Cubic TaTi3Rh4Cu16 from first principles

TaTi3Rh4Cu16 was modelled from NbRhCu4 (F-43m) by replacing Nb by Ta, then replacing 75% of the Ta by Ti in an ordered pattern.

Structure relaxed by r2SCAN in the program VASP. Relaxed separately: the machine-learned potential PET-OMat-S.

Computing times, on virtual CPUs of a shared Intel Xeon server
Method | k-points | One run
r2SCAN (VASP) | 5×5×5 | not given
r2SCAN (GPAW) | 5×5×5 | 27 min on 8 CPUs
PET-OMat-S | n/a | under 1 s on 1 CPU
One run is the wall time to compute the 24-atom cell from scratch, at fixed geometry with those k-points, plus any analysis of its bands, orbitals and charges, which differs between methods.

The density of states is a broadened average over interpolated bands, and can be 20% or more from the value at the Fermi level itself.

{"space_group": "P-43m (No. 215)", "abc_angstrom": [6.704, 6.704, 6.704], "angles": [90, 90, 90], "sites": [["Cu", "12i", 0.1253, 0.1253, 0.624], ["Cu", "4e", 0.3755, 0.3755, 0.6245], ["Ti", "3c", 0, 0.5, 0.5], ["Ta", "1a", 0, 0, 0], ["Rh", "4e", 0.247, 0.247, 0.247]]}

At 0 K, PET-OMat-S finds no imaginary vibration at the zone centre.

Method | Formation energy (eV/atom) | Volume per atom (Å³) | Bulk modulus (GPa) | Density of states within 0.4 eV of E_F (states/eV per atom)
r2SCAN | −0.178 | 12.56 | n/a | 0.57
PET-OMat-S | −0.147 | 12.87 | 163 | n/a

It has no band gap in r2SCAN, and the states at the Fermi level are mainly Cu d and Ti d.